Relaxed structures: Hf3ZrS5Te3

Biaxial strain was applied to Hf3ZrS5Te3 in the (0001) plane. Positive strain is tensile. Indices refer to the conventional cell of the ordered crystal (P3m1). The atoms and the rest of the lattice relaxed, so that the only stress is the imposed one.

Hf3ZrS5Te3 (P3m1), relaxed in r2SCAN+D3(BJ) (VASP):
{"group": "P3m1", "cell": {"a": 3.743, "c": 25.025}, "sites": [["Hf", "1a", 0, 0, 0.2662], ["Hf", "1a", 0, 0, 0.4937], ["Hf", "1a", 0, 0, 0.7531], ["S", "1b", "1/3", "2/3", 0.0641], ["S", "1b", "1/3", "2/3", 0.3182], ["S", "1b", "1/3", "2/3", 0.5489], ["S", "1b", "1/3", "2/3", 0.8054], ["S", "1c", "2/3", "1/3", 0.4386], ["Te", "1c", "2/3", "1/3", 0.1905], ["Te", "1c", "2/3", "1/3", 0.6775], ["Te", "1c", "2/3", "1/3", 0.9333], ["Zr", "1a", 0, 0, 0.0106]]}

Hf3ZrS5Te3 (P3m1), +0.8% biaxial strain in the (0001) plane, relaxed in r2SCAN+D3(BJ) (VASP):
{"group": "P3m1", "cell": {"a": 3.773, "c": 24.916}, "sites": [["Hf", "1a", 0, 0, 0.2662], ["Hf", "1a", 0, 0, 0.4937], ["Hf", "1a", 0, 0, 0.7532], ["S", "1b", "1/3", "2/3", 0.0637], ["S", "1b", "1/3", "2/3", 0.3179], ["S", "1b", "1/3", "2/3", 0.5486], ["S", "1b", "1/3", "2/3", 0.805], ["S", "1c", "2/3", "1/3", 0.439], ["Te", "1c", "2/3", "1/3", 0.1908], ["Te", "1c", "2/3", "1/3", 0.6778], ["Te", "1c", "2/3", "1/3", 0.9335], ["Zr", "1a", 0, 0, 0.0106]]}

Hf3ZrS5Te3 (P3m1), +0.8% biaxial strain in the (0001) plane, relaxed in rev-vdW-DF2 (VASP):
{"group": "P3m1", "cell": {"a": 3.756, "c": 24.797}, "sites": [["Hf", "1a", 0, 0, 0.2664], ["Hf", "1a", 0, 0, 0.4939], ["Hf", "1a", 0, 0, 0.7533], ["S", "1b", "1/3", "2/3", 0.0648], ["S", "1b", "1/3", "2/3", 0.319], ["S", "1b", "1/3", "2/3", 0.5501], ["S", "1b", "1/3", "2/3", 0.8063], ["S", "1c", "2/3", "1/3", 0.4379], ["Te", "1c", "2/3", "1/3", 0.1892], ["Te", "1c", "2/3", "1/3", 0.6762], ["Te", "1c", "2/3", "1/3", 0.9322], ["Zr", "1a", 0, 0, 0.0107]]}

Hf3ZrS5Te3 (P3m1), +1.6% biaxial strain in the (0001) plane, relaxed in r2SCAN+D3(BJ) (VASP):
{"group": "P3m1", "cell": {"a": 3.803, "c": 24.805}, "sites": [["Hf", "1a", 0, 0, 0.2662], ["Hf", "1a", 0, 0, 0.4938], ["Hf", "1a", 0, 0, 0.7533], ["S", "1b", "1/3", "2/3", 0.0632], ["S", "1b", "1/3", "2/3", 0.3175], ["S", "1b", "1/3", "2/3", 0.5483], ["S", "1b", "1/3", "2/3", 0.8048], ["S", "1c", "2/3", "1/3", 0.4394], ["Te", "1c", "2/3", "1/3", 0.191], ["Te", "1c", "2/3", "1/3", 0.6781], ["Te", "1c", "2/3", "1/3", 0.9337], ["Zr", "1a", 0, 0, 0.0106]]}

Hf3ZrS5Te3 (P3m1), +1.6% biaxial strain in the (0001) plane, relaxed in rev-vdW-DF2 (VASP):
{"group": "P3m1", "cell": {"a": 3.786, "c": 24.696}, "sites": [["Hf", "1a", 0, 0, 0.2666], ["Hf", "1a", 0, 0, 0.4939], ["Hf", "1a", 0, 0, 0.7533], ["S", "1b", "1/3", "2/3", 0.0644], ["S", "1b", "1/3", "2/3", 0.3188], ["S", "1b", "1/3", "2/3", 0.5498], ["S", "1b", "1/3", "2/3", 0.8059], ["S", "1c", "2/3", "1/3", 0.4383], ["Te", "1c", "2/3", "1/3", 0.1895], ["Te", "1c", "2/3", "1/3", 0.6764], ["Te", "1c", "2/3", "1/3", 0.9324], ["Zr", "1a", 0, 0, 0.0108]]}

Hf3ZrS5Te3 (P3m1), +2.4% biaxial strain in the (0001) plane, relaxed in r2SCAN+D3(BJ) (VASP):
{"group": "P3m1", "cell": {"a": 3.833, "c": 24.696}, "sites": [["Hf", "1a", 0, 0, 0.2663], ["Hf", "1a", 0, 0, 0.4939], ["Hf", "1a", 0, 0, 0.7533], ["S", "1b", "1/3", "2/3", 0.0627], ["S", "1b", "1/3", "2/3", 0.3173], ["S", "1b", "1/3", "2/3", 0.5479], ["S", "1b", "1/3", "2/3", 0.8044], ["S", "1c", "2/3", "1/3", 0.4399], ["Te", "1c", "2/3", "1/3", 0.1913], ["Te", "1c", "2/3", "1/3", 0.6784], ["Te", "1c", "2/3", "1/3", 0.934], ["Zr", "1a", 0, 0, 0.0107]]}

Hf3ZrS5Te3 (P3m1), +2.4% biaxial strain in the (0001) plane, relaxed in rev-vdW-DF2 (VASP):
{"group": "P3m1", "cell": {"a": 3.816, "c": 24.587}, "sites": [["Hf", "1a", 0, 0, 0.2667], ["Hf", "1a", 0, 0, 0.494], ["Hf", "1a", 0, 0, 0.7534], ["S", "1b", "1/3", "2/3", 0.064], ["S", "1b", "1/3", "2/3", 0.3185], ["S", "1b", "1/3", "2/3", 0.5495], ["S", "1b", "1/3", "2/3", 0.8055], ["S", "1c", "2/3", "1/3", 0.4387], ["Te", "1c", "2/3", "1/3", 0.1898], ["Te", "1c", "2/3", "1/3", 0.6766], ["Te", "1c", "2/3", "1/3", 0.9326], ["Zr", "1a", 0, 0, 0.0109]]}

Hf3ZrS5Te3 (P3m1), +2.4% biaxial strain in the (0001) plane, other dimensions held, relaxed in r2SCAN+D3(BJ) (VASP):
{"group": "P3m1", "cell": {"a": 3.833, "c": 25.021}, "sites": [["Hf", "1a", 0, 0, 0.2662], ["Hf", "1a", 0, 0, 0.4937], ["Hf", "1a", 0, 0, 0.7533], ["S", "1b", "1/3", "2/3", 0.0622], ["S", "1b", "1/3", "2/3", 0.3165], ["S", "1b", "1/3", "2/3", 0.5471], ["S", "1b", "1/3", "2/3", 0.8038], ["S", "1c", "2/3", "1/3", 0.4403], ["Te", "1c", "2/3", "1/3", 0.192], ["Te", "1c", "2/3", "1/3", 0.6792], ["Te", "1c", "2/3", "1/3", 0.9349], ["Zr", "1a", 0, 0, 0.0108]]}

Hf3ZrS5Te3 (P3m1), +2.4% biaxial strain in the (0001) plane, other dimensions held, relaxed in rev-vdW-DF2 (VASP):
{"group": "P3m1", "cell": {"a": 3.816, "c": 24.886}, "sites": [["Hf", "1a", 0, 0, 0.2666], ["Hf", "1a", 0, 0, 0.4939], ["Hf", "1a", 0, 0, 0.7533], ["S", "1b", "1/3", "2/3", 0.0635], ["S", "1b", "1/3", "2/3", 0.3178], ["S", "1b", "1/3", "2/3", 0.5488], ["S", "1b", "1/3", "2/3", 0.8049], ["S", "1c", "2/3", "1/3", 0.4391], ["Te", "1c", "2/3", "1/3", 0.1905], ["Te", "1c", "2/3", "1/3", 0.6773], ["Te", "1c", "2/3", "1/3", 0.9335], ["Zr", "1a", 0, 0, 0.011]]}
